Relaxed structures: Sc3Al2N5

In Sc3Al2N5, one N atom in 20 (site 3 of 3) was replaced by C, O or S. All runs used one cell of 40 atoms, in which the atoms and the lattice relaxed.

C substituting for N (site 3 of 3) in Sc3Al2N5 (R-3m), 1 in 20, relaxed in r2SCAN (VASP):
{"group": "R3m", "cell": {"a": 6.164, "c": 37.358}, "sites": [["Al", "3a", 0, 0, 0.3992], ["Al", "3a", 0, 0, 0.6012], ["Al", "9b", 0.0006, 0.5003, 0.601], ["Al", "9b", 0.1687, 0.3375, 0.732], ["C", "3a", 0, 0, 0.7023], ["N", "3a", 0, 0, 0.0957], ["N", "3a", 0, 0, 0.2973], ["N", "3a", 0, 0, 0.5002], ["N", "3a", 0, 0, 0.9041], ["N", "9b", 0, 0.5, 0.5001], ["N", "9b", 0.0002, 0.5001, 0.9042], ["N", "9b", 0.0002, 0.5001, 0.7023], ["N", "9b", 0.0024, 0.5012, 0.0964], ["N", "9b", 0.1672, 0.3343, 0.6308], ["Sc", "3a", 0, 0, 0.2021], ["Sc", "3a", 0, 0, 0.7976], ["Sc", "3a", 0, 0, 0.9999], ["Sc", "9b", 0, 0.5, 0.2021], ["Sc", "9b", 0.0005, 0.5003, 0.0001], ["Sc", "9b", 0.1667, 0.3334, 0.1313]]}

C substituting for N (site 3 of 3) in Sc3Al2N5 (R-3m), 1 in 20, relaxed in PBEsol (VASP):
{"group": "R3m", "cell": {"a": 6.142, "c": 37.137}, "sites": [["Al", "3a", 0, 0, 0.3992], ["Al", "3a", 0, 0, 0.6011], ["Al", "9b", 0.0007, 0.5003, 0.6009], ["Al", "9b", 0.1684, 0.3368, 0.7321], ["C", "3a", 0, 0, 0.7021], ["N", "3a", 0, 0, 0.096], ["N", "3a", 0, 0, 0.2975], ["N", "3a", 0, 0, 0.5002], ["N", "3a", 0, 0, 0.9038], ["N", "9b", 0.0001, 0.5, 0.5001], ["N", "9b", 0.0001, 0.5001, 0.9039], ["N", "9b", 0.0002, 0.5001, 0.7021], ["N", "9b", 0.0022, 0.5011, 0.0966], ["N", "9b", 0.1672, 0.3344, 0.6309], ["Sc", "3a", 0, 0, 0.202], ["Sc", "3a", 0, 0, 0.7978], ["Sc", "3a", 0, 0, 0], ["Sc", "9b", 0.0001, 0.5, 0.202], ["Sc", "9b", 0.0005, 0.5002, 0.0001], ["Sc", "9b", 0.1667, 0.3334, 0.1314]]}

O substituting for N (site 3 of 3) in Sc3Al2N5 (R-3m), 1 in 20, relaxed in r2SCAN (VASP):
{"group": "R3m", "cell": {"a": 6.13, "c": 37.453}, "sites": [["Al", "3a", 0, 0, 0.3994], ["Al", "3a", 0, 0, 0.601], ["Al", "9b", 0.0107, 0.5053, 0.5995], ["Al", "9b", 0.1674, 0.3347, 0.733], ["N", "3a", 0, 0, 0.095], ["N", "3a", 0, 0, 0.5001], ["N", "3a", 0, 0, 0.7015], ["N", "3a", 0, 0, 0.9044], ["N", "9b", 0, 0.5, 0.5001], ["N", "9b", 0.0029, 0.5014, 0.9056], ["N", "9b", 0.1669, 0.3338, 0.4284], ["N", "9b", 0.1671, 0.3343, 0.6313], ["N", "9b", 0.1675, 0.3349, 0.035], ["O", "3a", 0, 0, 0.2987], ["Sc", "3a", 0, 0, 0.0002], ["Sc", "3a", 0, 0, 0.2019], ["Sc", "3a", 0, 0, 0.7981], ["Sc", "9b", 0.0001, 0.5, 0.7982], ["Sc", "9b", 0.001, 0.5005, 0.2013], ["Sc", "9b", 0.1687, 0.3374, 0.3342]]}

O substituting for N (site 3 of 3) in Sc3Al2N5 (R-3m), 1 in 20, relaxed in PBEsol (VASP):
{"group": "R3m", "cell": {"a": 6.108, "c": 37.233}, "sites": [["Al", "3a", 0, 0, 0.3995], ["Al", "3a", 0, 0, 0.6009], ["Al", "9b", 0.01, 0.505, 0.5995], ["Al", "9b", 0.1673, 0.3347, 0.733], ["N", "3a", 0, 0, 0.0953], ["N", "3a", 0, 0, 0.5001], ["N", "3a", 0, 0, 0.7013], ["N", "3a", 0, 0, 0.9041], ["N", "9b", 0.0027, 0.5014, 0.9053], ["N", "9b", 0.1667, 0.3334, 0.8334], ["N", "9b", 0.1669, 0.3337, 0.4287], ["N", "9b", 0.167, 0.3341, 0.6315], ["N", "9b", 0.1675, 0.3349, 0.0349], ["O", "3a", 0, 0, 0.2987], ["Sc", "3a", 0, 0, 0.0002], ["Sc", "3a", 0, 0, 0.2017], ["Sc", "3a", 0, 0, 0.7982], ["Sc", "9b", 0.0001, 0.5, 0.7982], ["Sc", "9b", 0.0009, 0.5005, 0.2012], ["Sc", "9b", 0.1687, 0.3374, 0.3342]]}

S substituting for N (site 3 of 3) in Sc3Al2N5 (R-3m), 1 in 20, relaxed in r2SCAN (VASP):
{"group": "R3m", "cell": {"a": 6.191, "c": 37.831}, "sites": [["Al", "3a", 0, 0, 0.4003], ["Al", "3a", 0, 0, 0.6007], ["Al", "9b", 0.0284, 0.5142, 0.5982], ["Al", "9b", 0.1696, 0.3393, 0.7341], ["N", "3a", 0, 0, 0.0956], ["N", "3a", 0, 0, 0.4993], ["N", "3a", 0, 0, 0.7035], ["N", "3a", 0, 0, 0.9033], ["N", "9b", 0.0003, 0.5001, 0.0955], ["N", "9b", 0.0011, 0.5005, 0.7026], ["N", "9b", 0.1667, 0.3334, 0.8329], ["N", "9b", 0.1673, 0.3346, 0.6311], ["N", "9b", 0.1683, 0.3366, 0.2368], ["S", "3a", 0, 0, 0.2965], ["Sc", "3a", 0, 0, 0.2019], ["Sc", "3a", 0, 0, 0.7981], ["Sc", "3a", 0, 0, 0.9994], ["Sc", "9b", 0.0001, 0.5001, 0.7984], ["Sc", "9b", 0.004, 0.502, 0.2003], ["Sc", "9b", 0.1736, 0.3472, 0.3371]]}

S substituting for N (site 3 of 3) in Sc3Al2N5 (R-3m), 1 in 20, relaxed in PBEsol (VASP):
{"group": "R3m", "cell": {"a": 6.167, "c": 37.612}, "sites": [["Al", "3a", 0, 0, 0.4004], ["Al", "3a", 0, 0, 0.6008], ["Al", "9b", 0.0278, 0.5139, 0.598], ["Al", "9b", 0.1695, 0.3391, 0.7342], ["N", "3a", 0, 0, 0.0959], ["N", "3a", 0, 0, 0.4993], ["N", "3a", 0, 0, 0.7035], ["N", "3a", 0, 0, 0.9028], ["N", "9b", 0.0003, 0.5001, 0.0958], ["N", "9b", 0.0012, 0.5006, 0.7025], ["N", "9b", 0.1667, 0.3334, 0.8329], ["N", "9b", 0.1671, 0.3343, 0.6312], ["N", "9b", 0.1681, 0.3362, 0.2366], ["S", "3a", 0, 0, 0.2967], ["Sc", "3a", 0, 0, 0.2017], ["Sc", "3a", 0, 0, 0.7982], ["Sc", "3a", 0, 0, 0.9993], ["Sc", "9b", 0.0001, 0.5001, 0.7985], ["Sc", "9b", 0.004, 0.502, 0.2002], ["Sc", "9b", 0.1736, 0.3472, 0.3372]]}
